Relaxed structures: Ni4As3Bi

In Ni4As3Bi, a fraction x of the Bi atoms was replaced by Sb. Every composition used one cell of 16 atoms with 2 of these sites, and the atoms and the lattice relaxed.

Ni4As3Sb (Pmm2), relaxed in PBE (VASP):
{"group": "Pmm2", "cell": {"a": 3.728, "b": 5.073, "c": 6.489}, "sites": [["As", "1a", 0, 0, 0.3348], ["As", "1b", 0, 0.5, 0.666], ["As", "1c", 0.5, 0, 0.8328], ["Ni", "2g", 0, 0.2437, 0.9855], ["Ni", "2h", 0.5, 0.2467, 0.513], ["Sb", "1d", 0.5, 0.5, 0.1694]]}
